Dy3Mn2Ga3 (Cmcm)

The starting structure is that of Er3Ru2Ge3 (Cmcm), with Er replaced by Dy, Ru replaced by Mn, and Ge replaced by Ga.

VASP relaxed the atoms and the lattice in PBE, with PBE PAW potentials (Mn_pv, Ga_d, Dy_3), a 520 eV cutoff, Gaussian smearing of 0.1 eV and 7×7×2 k-points along the computed cell's own vectors. The spins are collinear and spin–orbit coupling is left out, so no moment has an orbital part. An atom's moment is the part within a sphere round it, so the atoms' moments needn't add up to the cell's. In a test, such moments on V to Ni lay typically 0.2 to 0.4 μB from measured ordered moments. In a test, a search of spin orders like the one below ended with antiparallel spins for three in four known antiferromagnets, and with parallel ones for seven in eight ferromagnets.

Computing times, on virtual CPUs of a shared Intel Xeon server
Method | k-points | Work | Runs | Total CPU time
PBE (VASP) | 7×7×2 | 1 cell of 16 atoms, relaxed | 6 | 8.3 h
A total includes any relaxation, mostly from another method's geometry, and further runs for band edges, spin states, other properties or references, whose cells and meshes can differ.

The 4f electrons of Dy are frozen in the core, as in Dy³⁺, so no computed moment includes theirs. By Hund's rules the free ion has 10 μB, from spin and orbit together, and a crystal's field can lower that. The PBE formation energy is against the pure elements, each relaxed by the same method, and has no fitted corrections. In a test on known compounds, such values lay typically 0.05 eV per atom from measured enthalpies, and over 0.18 in one case of ten. It doesn't show whether the crystal is stable against other compounds.

Net spin moment of the 16-atom cell, without the 4f electrons of Dy: PBE gives 10.44 μB
Formation energy: PBE gives −0.389 eV/atom
Volume: PBE gives 20.90 Å³ per atom

In PBE the state given has parallel spins, and no gap or one of under 0.1 eV. Its spins started with sizes of 4 μB on Mn. The crystal was first relaxed from a start with parallel spins, and two other patterns of signs were then tried at that geometry. The first state is the one given. The nearest other had antiparallel spins that cancel, and lay 15 meV per atom of Mn above it. An order that wasn't tried may lie lower. The relaxation kept the symmetry of the atoms and their starting spins. Any distortions of under 0.02 Å were then averaged out.

The crystal is orthorhombic, Cmcm (No. 63), with a = 4.299 Å, b = 10.973 Å, c = 14.177 Å. These and the sites are of the conventional cell, and the computed one has 16 atoms.

Element | Site | Position | Spin moment in PBE, without the 4f electrons of Dy (μB)
Mn | 8f | 0, 0.2151, 0.5905 | 3.12
Ga | 8f | 0, 0.3827, 0.0394 | −0.10
Ga | 4c | 0, 0.6613, 1/4 | −0.08
Dy | 8f | 0, 0.0780, 0.1112 | −0.18
Dy | 4c | 0, 0.3602, 1/4 | −0.31